Tetragonal Ba2Au3Se2Te2 from first principles

This crystal was derived from Ba2Ag3Se2S2 (I4/mmm) by replacing S by Te, then replacing Ag by Au.

VASP relaxed the cell in r2SCAN, with PBE PAW potentials (Se, Te, Ba_sv_GW, Au), a 520 eV cutoff, Gaussian smearing of 0.1 eV. A copy was also relaxed with PBEsol (GPAW) and the machine-learned potential PET-OMAD-S.

Computing times, on virtual CPUs of a shared Intel Xeon server
Method | k-points | One run
r2SCAN (VASP) | 6×6×6 | not given
r2SCAN (GPAW) | 6×6×6 | 13 min on 8 CPUs
PBEsol (GPAW) | 6×6×6 | 2.3 min on 8 CPUs
MS-B86bl (VASP) | 6×6×6 | not given
HSE06 (VASP) | 6×6×6 | not given
PET-OMAD-S | n/a | under 1 s on 1 CPU
One run is the wall time to compute the 9-atom cell from scratch, at fixed geometry with those k-points, plus any analysis of its bands, orbitals and charges, which differs between methods. HSE06 (VASP) takes its exact exchange from every second k-point along each axis.

A machine-learned potential finds that this structure, once disturbed, distorts and gains at least 131 meV per atom. The density of states is a broadened average over interpolated bands, and can be 20% or more from the value at the Fermi level itself.

Tetragonal, I4/mmm (No. 139), with a = 5.454 Å, c = 19.903 Å
Te 4c (0, 1/2, 0)
Se 4e (0, 0, 0.2338)
Au 2a (0, 0, 0), 4d (0, 1/2, 1/4)
Ba 4e (0, 0, 0.3921)

Method | Formation energy (eV/atom) | Volume per atom (Å³) | Bulk modulus (GPa) | Density of states at E_F (states/eV per atom)
r2SCAN | −0.800 | 32.89 | n/a | 0.21
PBEsol | −0.654 | 31.97 | n/a | 0.22
PET-OMAD-S | −0.643 | 30.07 | 33 | n/a

It has no band gap in r2SCAN. It has none in HSE06 either.

At 0 K, PET-OMAD-S finds it unstable, with imaginary vibration at the zone centre (down to 48i cm⁻¹).